Relaxed structures: BaAg2Al2

Films of BaAg2Al2 with (100) faces were cut to different thicknesses. Each has the bulk's composition, and bare surfaces. Indices refer to the conventional cell of the ordered crystal (I4/mmm). The in-plane lattice was held at the bulk's, and all atoms relaxed.

BaAg2Al2 (I4/mmm), relaxed in PBEsol (GPAW):
{"group": "I4/mmm", "cell": {"a": 4.446, "c": 11.689}, "sites": [["Ag", "4e", 0, 0, 0.3726], ["Al", "4d", 0, 0.5, 0.25], ["Ba", "2a", 0, 0, 0]]}

The (100) surface of BaAg2Al2 (I4/mmm), 4.4 Å film, relaxed in r2SCAN (VASP):
10
Lattice="11.9082 0 0 0 4.4812 0 0 0 15.2191" pbc="T T F"
Ba 5.954 2.241 6.341
Ag 1.384 2.241 6.543
Ag 10.524 2.241 6.543
Al 2.819 0 6.835
Al 9.089 0 6.835
Al 3.135 2.241 8.384
Al 8.773 2.241 8.384
Ag 4.57 0 8.676
Ag 7.338 0 8.676
Ba 0 0 8.878

The (100) surface of BaAg2Al2 (I4/mmm), 4.4 Å film, relaxed in PBEsol (GPAW):
10
Lattice="11.6916 0 0 0 4.4455 0 0 0 15.2191" pbc="T T F"
Ba 5.846 2.223 6.336
Ag 1.362 2.223 6.564
Ag 10.329 2.223 6.564
Al 2.757 0 6.785
Al 8.935 0 6.785
Al 3.089 2.223 8.434
Al 8.602 2.223 8.434
Ag 4.484 0 8.655
Ag 7.208 0 8.655
Ba 0 0 8.883

The (100) surface of BaAg2Al2 (I4/mmm), 6.7 Å film, relaxed in r2SCAN (VASP):
15
Lattice="11.9082 0 0 0 4.4812 0 0 0 17.4382" pbc="T T F"
Ba 5.954 2.241 6.383
Ag 1.49 2.241 6.583
Ag 10.418 2.241 6.583
Al 2.913 0 6.83
Al 8.995 0 6.83
Ba 0 0 8.719
Ag 4.596 0 8.719
Ag 7.313 0 8.719
Al 3.06 2.241 8.719
Al 8.848 2.241 8.719
Al 2.913 0 10.608
Al 8.995 0 10.608
Ag 1.49 2.241 10.856
Ag 10.418 2.241 10.856
Ba 5.954 2.241 11.055

The (100) surface of BaAg2Al2 (I4/mmm), 6.7 Å film, relaxed in PBEsol (GPAW):
15
Lattice="11.6916 0 0 0 4.4455 0 0 0 17.4382" pbc="T T F"
Ba 5.846 2.223 6.416
Ag 1.442 2.223 6.587
Ag 10.25 2.223 6.587
Al 2.839 0 6.801
Al 8.852 0 6.801
Ba 0 0 8.719
Ag 4.5 0 8.719
Ag 7.192 0 8.719
Al 3.012 2.223 8.719
Al 8.68 2.223 8.719
Al 2.839 0 10.637
Al 8.852 0 10.637
Ag 1.442 2.223 10.851
Ag 10.25 2.223 10.851
Ba 5.846 2.223 11.022

The (100) surface of BaAg2Al2 (I4/mmm), 8.9 Å film, relaxed in r2SCAN (VASP):
20
Lattice="11.9082 0 0 0 4.4812 0 0 0 19.6574" pbc="T T F"
Ba 5.954 2.241 6.488
Ag 1.509 2.241 6.553
Ag 10.399 2.241 6.553
Al 2.887 0 6.814
Al 9.021 0 6.814
Ba 0 0 8.708
Ag 4.527 0 8.753
Ag 7.381 0 8.753
Al 3.016 2.241 8.792
Al 8.893 2.241 8.792
Al 2.938 0 10.865
Al 8.97 0 10.865
Ag 1.427 2.241 10.904
Ba 5.954 2.241 10.949
Ag 10.481 2.241 10.904
Al 3.067 2.241 12.844
Al 8.841 2.241 12.844
Ag 4.445 0 13.104
Ag 7.464 0 13.104
Ba 0 0 13.17

The (100) surface of BaAg2Al2 (I4/mmm), 8.9 Å film, relaxed in PBEsol (GPAW):
20
Lattice="11.6916 0 0 0 4.4455 0 0 0 19.6574" pbc="T T F"
Ba 5.846 2.223 6.508
Ag 1.445 2.223 6.576
Ag 10.246 2.223 6.576
Al 2.812 0 6.784
Al 8.88 0 6.784
Ba 0 0 8.737
Ag 4.448 0 8.736
Ag 7.243 0 8.736
Al 2.954 2.223 8.798
Al 8.737 2.223 8.798
Al 2.891 0 10.859
Al 8.8 0 10.859
Ag 1.398 2.223 10.921
Ba 5.846 2.223 10.92
Ag 10.294 2.223 10.921
Al 3.034 2.223 12.873
Al 8.658 2.223 12.873
Ba 0 0 13.15
Ag 4.4 0 13.082
Ag 7.291 0 13.082
